Relaxed structures: LuPtBi

One point defect at a time was put into LuPtBi: Lu vacancy; Bi-on-Pt antisite. The perfect cell has 24 atoms. Its lattice was held, and the atoms relaxed.

LuPtBi (F-43m), relaxed in LDA (VASP):
{"group": "F-43m", "cell": {"a": 6.531}, "sites": [["Bi", "4a", 0, 0, 0], ["Lu", "4b", 0, 0, 0.5], ["Pt", "4c", 0.25, 0.25, 0.25]]}

A neutral Lu vacancy in LuPtBi (F-43m), 24-atom cell, relaxed in LDA (VASP):
{"group": "F-43m", "cell": {"a": 13.062}, "sites": [["Bi", "4a", 0, 0, 0], ["Bi", "4b", 0, 0, 0.5], ["Bi", "24g", 0.0083, 0.25, 0.75], ["Lu", "4c", 0.25, 0.25, 0.25], ["Lu", "24f", 0, 0, 0.2514], ["Pt", "16e", 0.1212, 0.1212, 0.8788], ["Pt", "16e", 0.1265, 0.1265, 0.3735]]}

A neutral Bi-on-Pt antisite in LuPtBi (F-43m), 24-atom cell, relaxed in LDA (VASP):
{"group": "F-43m", "cell": {"a": 13.062}, "sites": [["Bi", "4a", 0, 0, 0], ["Bi", "16e", 0.1233, 0.1233, 0.6233], ["Bi", "16e", 0.1359, 0.1359, 0.1359], ["Lu", "16e", 0.1237, 0.1237, 0.3763], ["Lu", "16e", 0.1329, 0.1329, 0.8671], ["Pt", "4b", 0, 0, 0.5], ["Pt", "24g", 0.003, 0.25, 0.75]]}
